Relaxed structures: Ba3ZrHf2O9

One point defect at a time was put into Ba3ZrHf2O9: Hf vacancy; Ba vacancy (site 1 of 2). The perfect cell has 30 atoms. Its lattice was held, and the atoms relaxed.

A neutral Hf vacancy in Ba3ZrHf2O9 (P4/mmm), 30-atom cell, spin-polarized, relaxed in PBEsol:
29
Lattice="-4.165 0 -4.165 4.165 0 -4.165 0 -12.4967 4.165" pbc="T T T"
O 0 -0.048 -6.254
O 0 -4.144 -6.244
Zr 0 -12.489 -4.165
O 0 -10.415 -4.165
Hf 0 -8.324 -4.165
O 0 -6.233 -4.165
Hf 0 -4.173 -4.165
O -2.079 -4.144 -4.165
O 2.079 -4.144 -4.165
O 0 -2.103 -4.165
O -2.089 -0.048 -4.165
O 2.089 -0.048 -4.165
O 0 -8.323 -2.163
Ba -2.083 -10.255 -2.083
Ba 2.083 -10.255 -2.083
Ba -2.083 -6.387 -2.083
Ba 2.083 -6.387 -2.083
O 0 -4.144 -2.086
Ba -2.083 -2.077 -2.083
Ba 2.083 -2.077 -2.083
O 0 -0.048 -2.076
Zr 0 -12.464 0
O 0 -10.48 0
O -2.163 -8.323 0
O 2.163 -8.323 0
O 0 -6.178 0
Hf 0 -4.174 0
O 0 -2.093 0
O 0 -8.323 2.163

A neutral Ba vacancy (site 1 of 2) in Ba3ZrHf2O9 (P4/mmm), 30-atom cell, spin-polarized, relaxed in PBEsol:
{"group": "I4/mmm", "cell": {"a": 5.89, "c": 24.993}, "sites": [["Ba", "2a", 0, 0, 0], ["Ba", "4e", 0, 0, 0.1663], ["Ba", "4e", 0, 0, 0.3367], ["Hf", "8g", 0, 0.5, 0.0811], ["O", "4c", 0, 0.5, 0], ["O", "8f", 0.25, 0.25, 0.25], ["O", "8g", 0, 0.5, 0.1665], ["O", "16m", 0.243, 0.243, 0.087], ["Zr", "4d", 0, 0.5, 0.25]]}
